Computed properties of SrCdH4F8 (F222)

SrCdH4F8 was built from CaH2F4 (Fddd) by replacing Ca by Sr, then replacing 50% of the Sr by Cd in an ordered pattern.

How was it computed?
HSE06: hybrid DFT (VASP), gave the structure
r2SCAN: meta-GGA DFT (VASP), relaxed for itself
SevenNet-l3i5: machine-learned potential, relaxed for itself

Computing times, on virtual CPUs of a shared Intel Xeon server
Method | k-points | One run
HSE06 (VASP) | 2×2×2 | not given
r2SCAN (VASP) | 5×5×5 | not given
GLLB-SC (GPAW) | 5×5×5 | 5.6 min on 2 CPUs
MVS (VASP) | 5×5×5 | not given
TPSSh (VASP) | 3×3×3 | not given
HSE06+BSE (VASP) | 4×4×4 | not given
SevenNet-l3i5 | n/a | 1 s on 1 CPU
One run is the wall time to compute the 14-atom cell from scratch, at fixed geometry with those k-points, plus any analysis of its bands, orbitals and charges, which differs between methods. Semilocal runs correct the energies, forces and stresses of HSE06 (VASP) for a coarse k-mesh, and a single run's time leaves them out. The time of a method with +BSE in its name includes its semilocal bands and screening, but not the run whose gap it borrows.

Optical values are for the mean permittivity over polarisations, from direct transitions, broadened by 0.1 eV or more, and lack excitons, local fields and phonons. They have a k-mesh of their own (8×8×8), which can leave them a few per cent off. For HSE06 they come from its own bands, often on a coarser mesh. The onset of absorption is not the band gap. In tests on known crystals, it was typically 23% too low in PBEsol and 8% too low in r2SCAN, but 9% too high with the hybrid HSE06. In tests on transparent crystals, the index at 589 nm was typically 11% too high in PBEsol and 6% too high in r2SCAN, and 3 or 4% off with the hybrid HSE06. The HSE06 k-mesh is coarse, which can put its gap about 0.1 eV off.

Where are the atoms?
The crystal is orthorhombic (F222). Its primitive cell in fractional coordinates:
a, b, c = 7.611, 6.234, 5.895 Å; α, β, γ = 77.67°, 53.15°, 49.18°
H 0.1361 0.1361 0.3639
H 0.1326 0.1326 0.8674
H 0.3639 0.3639 0.1361
H 0.8674 0.8674 0.1326
F 0.903 0.3537 0.9573
F 0.3641 0.9067 0.2612
F 0.3537 0.903 0.7859
F 0.9067 0.3641 0.468
F 0.7859 0.9573 0.3537
F 0.468 0.2612 0.9067
F 0.9573 0.7859 0.903
F 0.2612 0.468 0.3641
Cd 0.75 0.75 0.75
Sr 0.5 0.5 0.5

What does the calculation predict?
Property | HSE06 | r2SCAN | SevenNet-l3i5
Band gap (eV) | 7.94 | 6.59 | n/a
Formation energy (eV/atom) | −2.351 | −2.420 | −2.277
Volume per atom (Å³) | 11.56 | 11.26 | 11.90
Onset of strong absorption (10 per μm), in eV | 8.84 | 7.54 | n/a
Reflectance at 589 nm (%) | 2.4 | 3.0 | n/a
Refractive index at 589 nm | 1.37 | 1.42 | n/a

In HSE06 the valence edge is mainly F p; the conduction edge is mainly Cd s and F s. Excitons were added by the Bethe-Salpeter equation (HSE06+BSE, in VASP), on PBEsol bands moved rigidly to the gap of HSE06. In tests, such excitons' binding energies lay up to 35% above those of published calculations. The ions are held still. In a polar crystal their screening weakens the real binding, at times severalfold if it is well under 1 eV. The equation's k-mesh and limited bands can put its refractive index 5% off, or 10% near the absorption edge. HSE06's gap is often 1 to 3 eV too narrow in a wide-gap crystal, and about 1 eV in a thin film, which puts the excitons too low by as much, and an index up to 15% too high. In HSE06+BSE, the lowest direct exciton's binding energy is 1.78 eV, the lowest bright exciton's energy is 6.33 eV, the onset of strong absorption is 6.38 eV and the mean refractive index at 589 nm is 1.48. The binding energy counts from the smallest direct gap, and that exciton is dark or weak.

What is known of its stability?
At 0 K, PBEsol in the program GPAW finds no imaginary vibration at the zone centre.